Relaxed structures: Be3ZnS2Se2

Films of Be3ZnS2Se2 with (11-20) faces were cut to different thicknesses. Each has the bulk's composition, and bare surfaces. Indices refer to the conventional cell of the ordered crystal (R3m). The in-plane lattice was held at the bulk's, and all atoms relaxed.

The (11-20) surface of Be3ZnS2Se2 (R3m), 3.6 Å film, relaxed in PBEsol (Quantum ESPRESSO):
16
Lattice="12.0766 -0.0002 0 -1.0805 6.1629 0 0 0 14.8073" pbc="T T F"
Se 0.848 1.269 6.057
Se 9.261 3.017 6.325
S 6.066 4.473 6.623
S 2.893 5.846 6.612
Be 2.772 1.259 7.06
Zn 11.522 2.889 7.102
Be 8.004 4.554 7.2
Be 4.827 5.966 7.201
Be 8.544 1.473 7.608
Be 5.367 2.884 7.607
Be 2.232 4.34 7.747
Zn 10.982 5.971 7.705
S 6.606 1.391 8.185
S 3.433 2.765 8.195
Se 8.721 6.098 8.482
Se 0.308 4.35 8.751

The (11-20) surface of Be3ZnS2Se2 (R3m), 5.4 Å film, relaxed in PBEsol (Quantum ESPRESSO):
24
Lattice="12.0766 -0.0002 0 -1.0805 6.1629 0 0 0 16.6146" pbc="T T F"
Se 0.851 1.143 6.107
Se 9.085 2.715 6.338
S 2.903 5.846 6.542
S 5.968 4.319 6.554
Zn 11.428 2.879 6.679
Be 2.852 1.344 6.912
Be 7.952 4.452 6.91
Be 4.866 5.981 6.98
Zn 0.18 0.273 8.307
S 6.566 1.291 8.307
Be 8.64 1.703 8.307
S 3.416 2.785 8.307
Be 5.51 3.197 8.307
Se 0.271 4.351 8.307
Be 2.46 4.752 8.307
Se 8.729 5.947 8.307
Be 4.866 5.981 9.635
Be 2.852 1.344 9.702
Be 7.952 4.452 9.705
Zn 11.428 2.879 9.936
S 5.968 4.319 10.061
S 2.903 5.846 10.073
Se 9.085 2.715 10.277
Se 0.851 1.143 10.508

The (11-20) surface of Be3ZnS2Se2 (R3m), 7.2 Å film, relaxed in PBEsol (Quantum ESPRESSO):
32
Lattice="12.0766 -0.0002 0 -1.0805 6.1629 0 0 0 18.4218" pbc="T T F"
Se 0.897 1.181 5.964
Se 9.074 2.694 6.313
S 5.946 4.3 6.602
S 2.899 5.842 6.61
Zn 11.421 2.808 6.706
Be 2.825 1.324 6.978
Be 7.923 4.395 6.971
Be 4.849 5.946 7.105
Zn 0.097 0.173 8.009
Be 8.635 1.652 8.225
S 3.411 2.757 8.342
Be 5.498 3.152 8.286
Se 0.239 4.306 8.314
Be 2.425 4.695 8.282
Se 8.692 5.897 8.313
S 6.558 1.262 8.371
Be 6.038 0.07 10.136
Se 0.78 1.224 10.108
Be 2.965 1.614 10.14
Se 9.232 2.816 10.109
S 6.018 4.343 10.051
S 2.871 5.838 10.079
Be 8.095 4.733 10.197
Zn -0.444 3.255 10.413
Be 5.389 2.865 11.317
Be 2.285 4.405 11.444
Be 8.464 1.314 11.451
Zn 10.881 5.889 11.716
S 6.486 1.219 11.82
S 3.439 2.761 11.811
Se 8.534 5.775 12.109
Se 0.357 4.263 12.458

The (11-20) surface of Be3ZnS2Se2 (R3m), 9.0 Å film, relaxed in PBEsol (Quantum ESPRESSO):
40
Lattice="12.0766 -0.0002 0 -1.0805 6.1629 0 0 0 20.2291" pbc="T T F"
Se 0.912 1.15 5.964
Se 9.041 2.652 6.316
Zn 11.399 2.767 6.615
S 5.926 4.274 6.648
S 2.904 5.845 6.634
Be 2.827 1.324 7.002
Be 7.909 4.365 6.966
Be 4.845 5.933 7.134
Zn 0.093 0.155 8.024
Se 0.256 4.298 8.158
Be 8.609 1.626 8.251
Be 2.435 4.698 8.319
Se 8.685 5.882 8.283
S 6.547 1.248 8.404
S 3.412 2.759 8.381
Be 5.495 3.147 8.36
Be 6.048 0.057 10.115
Se 0.781 1.191 10.115
Be 2.96 1.601 10.115
Se 9.165 2.76 10.115
Zn -0.534 3.197 10.115
S 5.999 4.305 10.115
Be 8.093 4.706 10.115
S 2.877 5.816 10.115
S 6.547 1.248 11.825
S 3.412 2.759 11.848
Be 5.495 3.147 11.869
Be 2.435 4.698 11.91
Se 8.685 5.882 11.946
Be 8.609 1.626 11.979
Se 0.256 4.298 12.071
Zn 0.093 0.155 12.205
Be 4.845 5.933 13.095
Be 2.827 1.324 13.227
Be 7.909 4.365 13.263
Zn 11.399 2.767 13.614
S 5.926 4.274 13.581
S 2.904 5.845 13.595
Se 9.041 2.652 13.913
Se 0.912 1.15 14.265
